Relaxed structures: Ga4As2BiP

Biaxial strain was applied to Ga4As2BiP in the (110) plane. Positive strain is tensile. The atoms and the rest of the lattice relaxed, so that the only stress is the imposed one.

Ga4As2BiP (I-4), relaxed in vdW-DF2 (VASP):
{"group": "I-4", "cell": {"a": 6.037, "c": 12.074}, "sites": [["As", "2b", 0, 0, 0.5], ["As", "2d", 0, 0.5, 0.75], ["Bi", "2a", 0, 0, 0], ["Ga", "8g", 0.2267, 0.2424, 0.367], ["P", "2c", 0, 0.5, 0.25]]}

Ga4As2BiP (I-4), relaxed in HSE12s (our DFT code):
{"group": "I-4", "cell": {"a": 5.782, "c": 11.551}, "sites": [["As", "2b", 0, 0, 0.5], ["As", "2d", 0, 0.5, 0.75], ["Bi", "2a", 0, 0, 0], ["Ga", "8g", 0.2275, 0.2408, 0.3671], ["P", "2c", 0, 0.5, 0.25]]}

Ga4As2BiP (I-4), relaxed in AM05 (SIESTA):
{"group": "I-4", "cell": {"a": 5.813, "c": 11.63}, "sites": [["As", "2b", 0, 0, 0.5], ["As", "2d", 0, 0.5, 0.75], ["Bi", "2a", 0, 0, 0], ["Ga", "8g", 0.227, 0.7589, 0.3668], ["P", "2c", 0, 0.5, 0.25]]}

Ga4As2BiP (I-4), -0.8% biaxial strain in the (110) plane, relaxed in r2SCAN (our DFT code):
{"group": "C2", "cell": {"a": 8.104, "b": 11.451, "c": 5.766, "beta": 134.64}, "sites": [["As", "2a", 0, 0.4997, 0], ["As", "2b", 0, 0.2496, 0.5], ["Bi", "2a", 0, 0.9993, 0], ["Ga", "4c", 0.227, 0.6336, 0.9864], ["Ga", "4c", 0.2401, 0.3673, 0.467], ["P", "2b", 0, 0.7497, 0.5]]}

Ga4As2BiP (I-4), -0.8% biaxial strain in the (110) plane, relaxed in PBEsol (our DFT code):
{"group": "C2", "cell": {"a": 8.087, "b": 11.429, "c": 5.756, "beta": 134.63}, "sites": [["As", "2a", 0, 0.4996, 0], ["As", "2b", 0, 0.2495, 0.5], ["Bi", "2a", 0, 0.9992, 0], ["Ga", "4c", 0.2265, 0.6339, 0.9859], ["Ga", "4c", 0.2401, 0.3671, 0.4665], ["P", "2b", 0, 0.7497, 0.5]]}

Ga4As2BiP (I-4), -0.8% biaxial strain in the (110) plane, relaxed in HSE12s (our DFT code):
{"group": "C2", "cell": {"a": 8.112, "b": 11.459, "c": 5.772, "beta": 134.65}, "sites": [["As", "2a", 0, 0.4997, 0], ["As", "2b", 0, 0.2496, 0.5], ["Bi", "2a", 0, 0.9993, 0], ["Ga", "4c", 0.2275, 0.6334, 0.9865], ["Ga", "4c", 0.2405, 0.3674, 0.4679], ["P", "2b", 0, 0.7497, 0.5]]}

Ga4As2BiP (I-4), -0.8% biaxial strain in the (110) plane, relaxed in AM05 (SIESTA):
{"group": "C2", "cell": {"a": 8.156, "b": 11.538, "c": 5.804, "beta": 134.63}, "sites": [["As", "2a", 0, 0.4996, 0], ["As", "2b", 0, 0.2495, 0.5], ["Bi", "2a", 0, 0.9992, 0], ["Ga", "4c", 0.2269, 0.6337, 0.9857], ["Ga", "4c", 0.2408, 0.3672, 0.4677], ["P", "2b", 0, 0.7497, 0.5]]}

Ga4As2BiP (I-4), +0.8% biaxial strain in the (110) plane, relaxed in r2SCAN (our DFT code):
{"group": "C2", "cell": {"a": 8.137, "b": 11.636, "c": 5.788, "beta": 134.65}, "sites": [["As", "2a", 0, 0.5002, 0], ["As", "2b", 0, 0.7504, 0.5], ["Bi", "2a", 0, 0.0007, 0], ["Ga", "4c", 0.2271, 0.3666, 0.9863], ["Ga", "4c", 0.2403, 0.6326, 0.4673], ["P", "2b", 0, 0.2502, 0.5]]}

Ga4As2BiP (I-4), +0.8% biaxial strain in the (110) plane, relaxed in PBEsol (our DFT code):
{"group": "C2", "cell": {"a": 8.115, "b": 11.614, "c": 5.774, "beta": 134.64}, "sites": [["As", "2a", 0, 0.5003, 0], ["As", "2b", 0, 0.7505, 0.5], ["Bi", "2a", 0, 0.0007, 0], ["Ga", "4c", 0.2266, 0.3663, 0.9858], ["Ga", "4c", 0.2403, 0.6328, 0.4668], ["P", "2b", 0, 0.2503, 0.5]]}

Ga4As2BiP (I-4), +0.8% biaxial strain in the (110) plane, relaxed in HSE12s (our DFT code):
{"group": "C2", "cell": {"a": 8.146, "b": 11.643, "c": 5.794, "beta": 134.66}, "sites": [["As", "2a", 0, 0.5003, 0], ["As", "2b", 0, 0.7504, 0.5], ["Bi", "2a", 0, 0.0006, 0], ["Ga", "4c", 0.2276, 0.3668, 0.9865], ["Ga", "4c", 0.2407, 0.6325, 0.4682], ["P", "2b", 0, 0.2502, 0.5]]}

Ga4As2BiP (I-4), +0.8% biaxial strain in the (110) plane, relaxed in AM05 (SIESTA):
{"group": "C2", "cell": {"a": 8.185, "b": 11.724, "c": 5.824, "beta": 134.64}, "sites": [["As", "2a", 0, 0.5003, 0], ["As", "2b", 0, 0.7504, 0.5], ["Bi", "2a", 0, 0.0007, 0], ["Ga", "4c", 0.2271, 0.3665, 0.9857], ["Ga", "4c", 0.241, 0.6326, 0.468], ["P", "2b", 0, 0.2503, 0.5]]}

Ga4As2BiP (I-4), +1.6% biaxial strain in the (110) plane, relaxed in r2SCAN (our DFT code):
{"group": "C2", "cell": {"a": 8.107, "b": 11.728, "c": 5.801, "beta": 134.32}, "sites": [["As", "2a", 0, 0.5005, 0], ["As", "2b", 0, 0.7507, 0.5], ["Bi", "2a", 0, 0.0013, 0], ["Ga", "4c", 0.2273, 0.3664, 0.9861], ["Ga", "4c", 0.2402, 0.6322, 0.4672], ["P", "2b", 0, 0.2504, 0.5]]}

Ga4As2BiP (I-4), +1.6% biaxial strain in the (110) plane, relaxed in PBEsol (our DFT code):
{"group": "C2", "cell": {"a": 8.082, "b": 11.706, "c": 5.786, "beta": 134.29}, "sites": [["As", "2a", 0, 0.5006, 0], ["As", "2b", 0, 0.7508, 0.5], ["Bi", "2a", 0, 0.0014, 0], ["Ga", "4c", 0.2267, 0.366, 0.9856], ["Ga", "4c", 0.2402, 0.6324, 0.4667], ["P", "2b", 0, 0.2505, 0.5]]}

Ga4As2BiP (I-4), +1.6% biaxial strain in the (110) plane, relaxed in vdW-DF2 (VASP):
{"group": "C2", "cell": {"a": 8.474, "b": 12.267, "c": 6.063, "beta": 134.33}, "sites": [["As", "2a", 0, 0.5005, 0], ["As", "2b", 0, 0.7506, 0.5], ["Bi", "2a", 0, 0.0013, 0], ["Ga", "4c", 0.2269, 0.3664, 0.9837], ["Ga", "4c", 0.242, 0.6323, 0.4688], ["P", "2b", 0, 0.2502, 0.5]]}

Ga4As2BiP (I-4), +1.6% biaxial strain in the (110) plane, relaxed in HSE12s (our DFT code):
{"group": "C2", "cell": {"a": 8.116, "b": 11.736, "c": 5.807, "beta": 134.33}, "sites": [["As", "2a", 0, 0.5005, 0], ["As", "2b", 0, 0.7507, 0.5], ["Bi", "2a", 0, 0.0012, 0], ["Ga", "4c", 0.2277, 0.3665, 0.9863], ["Ga", "4c", 0.2407, 0.6321, 0.4682], ["P", "2b", 0, 0.2504, 0.5]]}

Ga4As2BiP (I-4), +1.6% biaxial strain in the (110) plane, relaxed in AM05 (SIESTA):
{"group": "C2", "cell": {"a": 8.154, "b": 11.817, "c": 5.836, "beta": 134.3}, "sites": [["As", "2a", 0, 0.5006, 0], ["As", "2b", 0, 0.7508, 0.5], ["Bi", "2a", 0, 0.0013, 0], ["Ga", "4c", 0.2272, 0.3662, 0.9856], ["Ga", "4c", 0.2409, 0.6322, 0.468], ["P", "2b", 0, 0.2505, 0.5]]}

Ga4As2BiP (I-4), +1.6% biaxial strain in the (110) plane, other dimensions held, relaxed in r2SCAN (our DFT code):
{"group": "C2", "cell": {"a": 8.169, "b": 11.728, "c": 5.823, "beta": 134.55}, "sites": [["As", "2a", 0, 0.5003, 0], ["As", "2b", 0, 0.7505, 0.5], ["Bi", "2a", 0, 0.0008, 0], ["Ga", "4c", 0.2273, 0.3667, 0.9862], ["Ga", "4c", 0.2404, 0.6324, 0.4675], ["P", "2b", 0, 0.2502, 0.5]]}

Ga4As2BiP (I-4), +1.6% biaxial strain in the (110) plane, other dimensions held, relaxed in PBEsol (our DFT code):
{"group": "C2", "cell": {"a": 8.153, "b": 11.706, "c": 5.811, "beta": 134.55}, "sites": [["As", "2a", 0, 0.5004, 0], ["As", "2b", 0, 0.7505, 0.5], ["Bi", "2a", 0, 0.0009, 0], ["Ga", "4c", 0.2268, 0.3663, 0.9857], ["Ga", "4c", 0.2404, 0.6326, 0.4671], ["P", "2b", 0, 0.2503, 0.5]]}

Ga4As2BiP (I-4), +1.6% biaxial strain in the (110) plane, other dimensions held, relaxed in HSE12s (our DFT code):
{"group": "C2", "cell": {"a": 8.178, "b": 11.736, "c": 5.829, "beta": 134.55}, "sites": [["As", "2a", 0, 0.5004, 0], ["As", "2b", 0, 0.7504, 0.5], ["Bi", "2a", 0, 0.0008, 0], ["Ga", "4c", 0.2277, 0.3668, 0.9864], ["Ga", "4c", 0.2409, 0.6323, 0.4685], ["P", "2b", 0, 0.2503, 0.5]]}

Ga4As2BiP (I-4), +1.6% biaxial strain in the (110) plane, other dimensions held, relaxed in AM05 (SIESTA):
{"group": "C2", "cell": {"a": 8.221, "b": 11.817, "c": 5.86, "beta": 134.55}, "sites": [["As", "2a", 0, 0.5004, 0], ["As", "2b", 0, 0.7505, 0.5], ["Bi", "2a", 0, 0.0009, 0], ["Ga", "4c", 0.2273, 0.3665, 0.9858], ["Ga", "4c", 0.2411, 0.6324, 0.4683], ["P", "2b", 0, 0.2503, 0.5]]}
